Relaxed structures: Ag2CuSn

One point defect at a time was put into Ag2CuSn: Cu vacancy; Cu-on-Sn antisite. The perfect cell has 32 atoms. Its lattice was held, and the atoms relaxed.

Ag2CuSn (P4/mmm), relaxed in r2SCAN:
{"group": "P4/mmm", "cell": {"a": 4.048, "c": 4.223}, "sites": [["Ag", "2e", 0, 0.5, 0.5], ["Cu", "1c", 0.5, 0.5, 0], ["Sn", "1a", 0, 0, 0]]}

Ag2CuSn (P4/mmm), relaxed in PBEsol:
{"group": "P4/mmm", "cell": {"a": 4.017, "c": 4.166}, "sites": [["Ag", "2e", 0, 0.5, 0.5], ["Cu", "1c", 0.5, 0.5, 0], ["Sn", "1a", 0, 0, 0]]}

Ag2CuSn (P4/mmm), relaxed in r2SCAN+SOC:
{"group": "P4/mmm", "cell": {"a": 4.046, "c": 4.223}, "sites": [["Ag", "2e", 0, 0.5, 0.5], ["Cu", "1c", 0.5, 0.5, 0], ["Sn", "1a", 0, 0, 0]]}

A neutral Cu vacancy in Ag2CuSn (P4/mmm), 32-atom cell, relaxed in r2SCAN:
{"group": "I4/mmm", "cell": {"a": 11.45, "c": 8.446}, "sites": [["Ag", "16k", 0.1251, 0.3749, 0.25], ["Ag", "16m", 0.1253, 0.1253, 0.2523], ["Cu", "2b", 0, 0, 0.5], ["Cu", "4c", 0, 0.5, 0], ["Cu", "8h", 0.2463, 0.2463, 0], ["Sn", "8i", 0, 0.2488, 0], ["Sn", "8j", 0, 0.2517, 0.5]]}

A neutral Cu vacancy in Ag2CuSn (P4/mmm), 32-atom cell, relaxed in PBEsol:
{"group": "I4/mmm", "cell": {"a": 11.362, "c": 8.331}, "sites": [["Ag", "16k", 0.1251, 0.3749, 0.25], ["Ag", "16m", 0.1253, 0.1253, 0.2534], ["Cu", "2b", 0, 0, 0.5], ["Cu", "4c", 0, 0.5, 0], ["Cu", "8h", 0.2468, 0.2468, 0], ["Sn", "8i", 0, 0.2467, 0], ["Sn", "8j", 0, 0.2521, 0.5]]}

A neutral Cu vacancy in Ag2CuSn (P4/mmm), 32-atom cell, relaxed in r2SCAN+SOC:
{"group": "I4/mmm", "cell": {"a": 11.444, "c": 8.446}, "sites": [["Ag", "16k", 0.1251, 0.3749, 0.25], ["Ag", "16m", 0.1253, 0.1253, 0.2528], ["Cu", "2b", 0, 0, 0.5], ["Cu", "4c", 0, 0.5, 0], ["Cu", "8h", 0.2462, 0.2462, 0], ["Sn", "8i", 0, 0.2484, 0], ["Sn", "8j", 0, 0.252, 0.5]]}

A neutral Cu-on-Sn antisite in Ag2CuSn (P4/mmm), 32-atom cell, relaxed in r2SCAN:
{"group": "I4/mmm", "cell": {"a": 11.45, "c": 8.446}, "sites": [["Ag", "16k", 0.1257, 0.3743, 0.25], ["Ag", "16m", 0.1221, 0.1221, 0.2371], ["Cu", "2a", 0, 0, 0], ["Cu", "8i", 0, 0.243, 0], ["Cu", "8j", 0, 0.2505, 0.5], ["Sn", "2b", 0, 0, 0.5], ["Sn", "4c", 0, 0.5, 0], ["Sn", "8h", 0.2472, 0.2472, 0.5]]}

A neutral Cu-on-Sn antisite in Ag2CuSn (P4/mmm), 32-atom cell, relaxed in PBEsol:
{"group": "I4/mmm", "cell": {"a": 11.362, "c": 8.331}, "sites": [["Ag", "16k", 0.1257, 0.3743, 0.25], ["Ag", "16m", 0.1222, 0.1222, 0.2376], ["Cu", "2a", 0, 0, 0], ["Cu", "8i", 0, 0.2432, 0], ["Cu", "8j", 0, 0.2499, 0.5], ["Sn", "2b", 0, 0, 0.5], ["Sn", "4c", 0, 0.5, 0], ["Sn", "8h", 0.2468, 0.2468, 0.5]]}

A neutral Cu-on-Sn antisite in Ag2CuSn (P4/mmm), 32-atom cell, relaxed in r2SCAN+SOC:
{"group": "I4/mmm", "cell": {"a": 11.444, "c": 8.446}, "sites": [["Ag", "16k", 0.1257, 0.3743, 0.25], ["Ag", "16m", 0.1221, 0.1221, 0.2376], ["Cu", "2a", 0, 0, 0], ["Cu", "8i", 0, 0.2423, 0], ["Cu", "8j", 0, 0.2507, 0.5], ["Sn", "2b", 0, 0, 0.5], ["Sn", "4c", 0, 0.5, 0], ["Sn", "8h", 0.2475, 0.2475, 0.5]]}
